PdAg3N (Pm-3m)

This crystal was built from PdCu3N (Pm-3m) by replacing Cu by Ag.

r2SCAN: meta-GGA DFT (our DFT code), gave the structure
HSE06: hybrid DFT (our DFT code), relaxed for itself

Computing times, on virtual CPUs of a shared AMD EPYC server
Method | k-points | One run
r2SCAN (our DFT code) | 10×10×10 | 35 s on 1 CPU
OFR2 (VASP) | 10×10×10 | not given
r2SCAN+rVV10 (our DFT code) | 10×10×10 | 17 s on 1 CPU
HSE12s+SOC (our DFT code) | 8×8×8 | 75 s on 16 CPUs
HSE06 (our DFT code) | 8×8×8 | 36 s on 4 CPUs
One run is the wall time to compute the 5-atom cell from scratch, at fixed geometry with those k-points, plus any analysis of its bands, orbitals and charges, which differs between methods.

The plasma energy is the unscreened one, from the bands' slopes on the Fermi surface, which was sampled on a fine grid of its own, and not on the k-mesh. It is not the plasmon's energy, which is shifted by transitions between bands. Among metals that have been measured, Drude fits to optical data mostly come within 10% of such values for simple and noble metals. They are up to about 40% lower for transition metals and their compounds, and lower still for strongly correlated ones. The product ρλ of resistivity and mean free path follows from the Fermi surface alone, which was sampled on a fine grid of its own, and not on the k-mesh. It assumes one mean free path λ for all electrons, and gives neither ρ nor λ by itself. The smaller it is, the less resistivity a thin film's or wire's surfaces add. As a guide to real films it is rough: among metals that have been measured, fits to resistivity against thickness match it for some, and are larger for most, at times tenfold. HSE06 tends to make a metal's bands too wide and its moments too large, so a GGA is often nearer to measurement.

The crystal is cubic (Pm-3m). Its primitive cell in extended XYZ format, in Å:
5
Lattice="4.2486 0 0 0 4.2486 0 0 0 4.2486" pbc="T T T"
N 2.124 2.124 2.124
Ag 0 2.124 2.124
Ag 2.124 0 2.124
Ag 2.124 2.124 0
Pd 0 0 0

Property | r2SCAN | HSE06
Formation energy (eV/atom) | 0.482 | 0.522
Volume per atom (Å³) | 15.34 | 15.39
Drude plasma energy (mean over directions), in eV | 1.87 | n/a
Resistivity times mean free path, ρλ (mean over directions), in 10⁻¹⁶ Ω m² | 65.1 | n/a

It has no band gap in r2SCAN. It has none in HSE12s+SOC or HSE06 either.

At 0 K, r2SCAN finds no imaginary vibration in a supercell of 320 atoms. In r2SCAN it is unstable against its elements.